Relaxed structures: Ge7Si3

One point defect at a time was put into Ge7Si3: Ge vacancy (site 2 of 7); Si-on-Ge antisite (site 4 of 7). The perfect cell has 30 atoms. Its lattice was held, and the atoms relaxed.

Ge7Si3 (Cm), relaxed in r2SCAN (our DFT code):
{"group": "Cm", "cell": {"a": 13.126, "b": 3.959, "c": 9.694, "beta": 119.53}, "sites": [["Ge", "2a", 0.1006, 0.5, 0.3993], ["Ge", "2a", 0.1021, 0.5, 0.1476], ["Ge", "2a", 0.1967, 0, 0.8008], ["Ge", "2a", 0.2034, 0, 0.5523], ["Ge", "2a", 0.2996, 0.5, 0.9545], ["Ge", "2a", 0.3985, 0, 0.3515], ["Ge", "2a", 0.4991, 0.5, 0.9941], ["Si", "2a", 0.3014, 0.5, 0.2031], ["Si", "2a", 0.4021, 0, 0.6025], ["Si", "2a", 0.4965, 0.5, 0.7443]]}

Ge7Si3 (Cm), relaxed in PBEsol (GPAW):
{"group": "Cm", "cell": {"a": 13.15, "b": 3.966, "c": 9.711, "beta": 119.55}, "sites": [["Ge", "2a", 0.1006, 0.5, 0.3993], ["Ge", "2a", 0.102, 0.5, 0.1473], ["Ge", "2a", 0.1965, 0, 0.8008], ["Ge", "2a", 0.2036, 0, 0.5525], ["Ge", "2a", 0.2995, 0.5, 0.9546], ["Ge", "2a", 0.3987, 0, 0.3518], ["Ge", "2a", 0.499, 0.5, 0.9937], ["Si", "2a", 0.3015, 0.5, 0.2034], ["Si", "2a", 0.4024, 0, 0.6029], ["Si", "2a", 0.4962, 0.5, 0.7437]]}

A neutral Ge vacancy (site 2 of 7) in Ge7Si3 (Cm), 30-atom cell, relaxed in r2SCAN (our DFT code):
29
Lattice="6.5629 -5.9385 -0.0019 6.5629 5.9385 -0.0019 -4.7754 0 8.436" pbc="T T T"
Ge 6.62 -1.979 0.007
Ge 9.117 -1.979 0.284
Ge 2.367 -0.004 0.394
Ge 8.93 1.984 0.392
Ge 3.052 -1.979 1.676
Ge 9.59 -0.028 1.692
Ge 3.027 2.008 1.693
Si 5.443 -1.979 2.138
Si -1.169 -0.025 2.126
Si 5.394 2.005 2.124
Si 5.972 -3.987 3.32
Si 5.972 0.028 3.32
Si 5.871 3.959 3.399
Ge 1.73 -1.979 3.785
Ge 8.323 -0.039 3.805
Ge 1.761 2.018 3.807
Ge 2.382 -3.955 5.07
Ge 2.382 -0.004 5.07
Ge 2.067 3.959 5.319
Ge 4.847 -3.956 5.457
Ge 4.847 -0.003 5.457
Ge 4.647 3.959 5.539
Si 5.649 -1.979 6.618
Si -1.208 -0.003 6.741
Si 5.355 1.983 6.739
Ge 1.164 -4.029 7.197
Ge 1.164 0.071 7.197
Ge 1.72 2.198 8.409
Ge 1.72 5.72 8.409

A neutral Ge vacancy (site 2 of 7) in Ge7Si3 (Cm), 30-atom cell, relaxed in PBEsol (GPAW):
29
Lattice="6.575 -5.9495 -0.0028 6.575 5.9495 -0.0028 -4.7855 0 8.4504" pbc="T T T"
Ge 6.651 -1.983 -0.003
Ge 9.169 -1.983 0.243
Ge 2.348 -0.001 0.397
Ge 8.923 1.984 0.394
Ge 3.062 -1.983 1.675
Ge 9.599 -0.038 1.697
Ge 3.024 2.022 1.7
Si 5.47 -1.983 2.141
Si 5.41 2.016 2.103
Si 5.41 5.917 2.103
Si 5.989 -4.004 3.313
Si 5.989 0.037 3.313
Si 5.848 3.966 3.407
Ge 1.715 -1.983 3.788
Ge 8.345 -0.066 3.836
Ge 1.77 2.049 3.839
Ge 2.389 -3.963 5.082
Ge 2.389 -0.003 5.082
Ge 4.867 -3.949 5.464
Ge 4.867 -0.017 5.464
Ge 1.987 3.966 5.456
Ge 4.623 3.966 5.565
Si 5.791 -1.983 6.616
Si -1.214 0.004 6.756
Si 5.361 1.979 6.754
Ge 1.171 -4.057 7.22
Ge 1.171 0.091 7.22
Ge 1.695 2.309 8.366
Ge 1.695 5.624 8.366

A neutral Si-on-Ge antisite (site 4 of 7) in Ge7Si3 (Cm), 30-atom cell, relaxed in r2SCAN (our DFT code):
30
Lattice="6.5629 -5.9385 -0.0019 6.5629 5.9385 -0.0019 -4.7754 0 8.436" pbc="T T T"
Ge 6.549 -1.974 0.043
Ge -0.014 -0.005 0.045
Ge 6.535 1.979 0.049
Ge 8.978 -1.982 0.391
Ge 2.415 0.002 0.393
Ge 8.971 1.979 0.381
Ge 3.034 -1.984 1.682
Ge 9.597 0.004 1.68
Ge 3.009 1.979 1.714
Si 5.396 -1.981 2.155
Si -1.167 0.002 2.157
Si 5.378 1.979 2.161
Si 5.988 -3.959 3.354
Si 5.95 0 3.353
Si 5.95 3.959 3.353
Ge 1.756 -1.974 3.775
Ge 8.319 -0.005 3.773
Si 1.757 1.979 3.776
Ge 2.365 0.03 5.045
Ge 2.365 3.929 5.045
Ge 2.38 -3.959 5.064
Ge 4.806 -3.959 5.464
Ge 4.791 0.002 5.468
Ge 4.791 3.957 5.468
Si 5.358 -1.98 6.723
Si -1.204 0.001 6.725
Si 5.365 1.979 6.721
Ge 1.157 -3.959 7.19
Ge 1.15 0.003 7.179
Ge 1.15 3.956 7.179

A neutral Si-on-Ge antisite (site 4 of 7) in Ge7Si3 (Cm), 30-atom cell, relaxed in PBEsol (GPAW):
30
Lattice="6.575 -5.9495 -0.0028 6.575 5.9495 -0.0028 -4.7855 0 8.4504" pbc="T T T"
Ge 6.562 -1.977 0.045
Ge -0.013 -0.006 0.048
Ge 6.546 1.983 0.052
Ge 8.997 -1.985 0.391
Ge 2.422 0.002 0.394
Ge 8.988 1.983 0.379
Ge 3.042 -1.988 1.684
Ge 9.617 0.005 1.681
Ge 3.015 1.983 1.717
Si 5.408 -1.986 2.163
Si -1.167 0.002 2.165
Si 5.388 1.983 2.169
Si 6 -3.966 3.355
Si 5.959 0 3.354
Si 5.959 3.967 3.354
Ge 1.757 -1.978 3.78
Ge 8.332 -0.006 3.777
Si 1.756 1.983 3.78
Ge 2.383 -3.966 5.072
Ge 2.366 0.031 5.053
Ge 2.366 3.935 5.053
Ge 4.815 -3.966 5.468
Ge 4.798 0.002 5.474
Ge 4.798 3.964 5.474
Si 5.366 -1.984 6.731
Si -1.209 0.001 6.734
Si 5.375 1.983 6.728
Ge 1.159 -3.966 7.204
Ge 1.151 0.003 7.192
Ge 1.151 3.963 7.192
